Relaxed structures: WMoTe4

The amount of Bi in WMoTe4 was varied, by putting it in place of one Te atom (site 4 of 4) in cells of 36 and 12 atoms. In each cell the atoms and the lattice relaxed.

Bi substituting for Te (site 4 of 4) in WMoTe4 (P-3m1), 4.17% Bi, relaxed in rev-vdW-DF2 (VASP):
{"group": "P31m", "cell": {"a": 6.12, "c": 28.182}, "sites": [["Bi", "1a", 0, 0, 0.4461], ["Mo", "1a", 0, 0, 0.1247], ["Mo", "2b", "1/3", "2/3", 0.1247], ["Mo", "3c", 0, 0.3334, 0.8754], ["Te", "1a", 0, 0, 0.3089], ["Te", "1a", 0, 0, 0.811], ["Te", "1a", 0, 0, 0.9398], ["Te", "2b", "1/3", "2/3", 0.3089], ["Te", "2b", "1/3", "2/3", 0.438], ["Te", "2b", "1/3", "2/3", 0.811], ["Te", "2b", "1/3", "2/3", 0.9398], ["Te", "3c", 0, 0.333, 0.6904], ["Te", "3c", 0, 0.3333, 0.0602], ["Te", "3c", 0, 0.3333, 0.1891], ["Te", "3c", 0, 0.334, 0.5609], ["W", "1a", 0, 0, 0.6254], ["W", "2b", "1/3", "2/3", 0.6257], ["W", "3c", 0, 0.3307, 0.3734]]}

Bi substituting for Te (site 4 of 4) in WMoTe4 (P-3m1), 12.5% Bi, relaxed in rev-vdW-DF2 (VASP):
12
Lattice="3.5027 0 0 -1.7513 3.0334 0 0 0 28.7146" pbc="T T T"
Te 1.751 1.011 1.675
Mo 0 2.022 3.503
Te 1.751 1.011 5.332
Te 0 2.022 8.769
W 1.751 1.011 10.584
Bi 0 2.022 12.749
Te 1.751 1.011 16.234
W 0 2.022 18.072
Te 1.751 1.011 19.909
Te 0 2.022 23.326
Mo 1.751 1.011 25.153
Te 0 2.022 26.982
